Relaxed structures: NaAgN2O4

In NaAgN2O4, every Na atom was replaced by Li, K or Cu. Each began in the structure of NaAgN2O4, and the atoms and the lattice relaxed within its symmetry.

NaAgN2O4 (Cm), relaxed in PBE (Quantum ESPRESSO):
{"group": "Cm", "cell": {"a": 8.248, "b": 3.714, "c": 8.037, "beta": 97.67}, "sites": [["Ag", "2a", 0.2083, 0.5, 0.7307], ["N", "2a", 0.402, 0.5, 0.9439], ["N", "2a", 0.4735, 0, 0.4212], ["Na", "2a", 0.2075, 0, 0.2113], ["O", "2a", 0.0511, 0, 0.9279], ["O", "2a", 0.1178, 0.5, 0.3849], ["O", "2a", 0.3666, 0.5, 0.0925], ["O", "2a", 0.4621, 0, 0.5765]]}
